Relaxed structures: PdNiGe2

Films of PdNiGe2 with (110) faces were cut to different thicknesses. Each has the bulk's composition, and bare surfaces. Indices refer to the conventional cell of the ordered crystal (Pmm2). On the tetragonal axes of the simpler crystal in which Ni and Pd aren't told apart, (110) is of the type {110}. The in-plane lattice was held at the bulk's, and all atoms relaxed.

The (110) surface of PdNiGe2 (Pmm2), 4.8 Å film, relaxed in PBE (VASP):
8
Lattice="4.8425 0 0 0 5.0684 0 0 0 15.4186" pbc="T T F"
Pd 4.774 1.71 6.363
Ge 4.774 4.224 6.425
Ge 2.353 0.835 6.552
Ni 2.353 3.368 6.789
Ni 4.774 3.368 8.63
Ge 4.774 0.835 8.866
Ge 2.353 4.224 8.993
Pd 2.353 1.71 9.056

The (110) surface of PdNiGe2 (Pmm2), 7.3 Å film, relaxed in PBE (VASP):
12
Lattice="4.8425 0 0 0 5.0684 0 0 0 17.8373" pbc="T T F"
Ge 2.33 0.837 6.393
Ge 4.751 4.202 6.522
Pd 4.751 1.728 6.569
Ni 2.33 3.399 6.681
Ge 4.751 0.778 8.919
Pd 2.33 1.689 8.919
Ni 4.751 3.391 8.919
Ge 2.33 4.219 8.919
Ni 2.329 3.399 11.156
Pd 4.75 1.728 11.268
Ge 4.75 4.202 11.315
Ge 2.329 0.837 11.445

The (110) surface of PdNiGe2 (Pmm2), 9.7 Å film, relaxed in PBE (VASP):
16
Lattice="4.8425 0 0 0 5.0684 0 0 0 20.2559" pbc="T T F"
Ge 2.31 0.843 6.453
Pd 4.731 1.724 6.454
Ge 4.731 4.191 6.481
Ni 2.31 3.362 6.708
Ge 4.73 0.801 8.799
Ni 4.73 3.412 8.907
Ge 2.309 4.221 8.91
Pd 2.309 1.719 9.05
Pd 4.726 1.719 11.206
Ni 2.304 3.412 11.349
Ge 4.726 4.221 11.346
Ge 2.305 0.801 11.457
Ni 4.725 3.362 13.548
Ge 4.725 0.843 13.803
Pd 2.304 1.724 13.801
Ge 2.303 4.191 13.774
